Tetragonal V8Co from first principles

The starting structure is a calculated one from the Alexandria database (agm003300303).

Method
Structure relaxed by r2SCAN in our DFT code. Also run on that structure: the hybrid HSE06 (our DFT code). Relaxed separately: PBEsol (our DFT code) and the machine-learned potential MACE-MPA-0.

Computing times, on virtual CPUs of a shared Intel Xeon server
Method | k-points | One run
r2SCAN (our DFT code) | 10×10×10 | 76 s on 2 CPUs
r2SCAN (VASP) | 10×10×10 | not given
PBEsol (our DFT code) | 10×10×10 | 46 s on 2 CPUs
r2SCAN+rVV10 (our DFT code) | 10×10×10 | 89 s on 1 CPU
HSE06 (our DFT code) | 10×10×10 | 2.8 min on 16 CPUs
MACE-MPA-0 | n/a | under 1 s on 1 CPU
One run is the wall time to compute the 9-atom cell from scratch, at fixed geometry with those k-points, plus any analysis of its bands, orbitals and charges, which differs between methods.

The properties listed below are for a state with no moment on Co. HSE06 tends to make a metal's bands too wide and its moments too large, so a GGA is often nearer to measurement. The density of states is a broadened average over interpolated bands, and can be 20% or more from the value at the Fermi level itself.

Structure
data_V8Co
_symmetry_space_group_name_H-M 'I4/mmm'
_symmetry_Int_Tables_number 139
_cell_length_a 8.785
_cell_length_b 8.785
_cell_length_c 2.979
_cell_angle_alpha 90
_cell_angle_beta 90
_cell_angle_gamma 90
loop_
_atom_site_label
_atom_site_fract_x
_atom_site_fract_y
_atom_site_fract_z
V1 0.3352 0.3352 0
V2 0 0.3305 0
Co1 0 0 0

Properties
Property | Method and value
Formation energy (eV/atom) | r2SCAN gives −0.066, PBEsol gives −0.093, MACE-MPA-0 gives −0.074
Volume per atom (Å³) | r2SCAN gives 12.77, PBEsol gives 12.50, MACE-MPA-0 gives 13.01
Bulk modulus (GPa) | PBEsol gives 209, MACE-MPA-0 gives 198
Density of states at E_F (states/eV per atom) | r2SCAN gives 1.10, HSE06 gives 0.73, PBEsol gives 1.12
Shear modulus (GPa) | PBEsol gives 55, MACE-MPA-0 gives 53
Debye temperature from elasticity (K) | PBEsol gives 409, MACE-MPA-0 gives 406
Highest phonon at Γ (cm⁻¹) | PBEsol gives 304, MACE-MPA-0 gives 249

It has no band gap in r2SCAN, and the states at the Fermi level are mainly V d. It has none in HSE06 either.

Stability
At 0 K, PBEsol finds no imaginary vibration at the zone centre.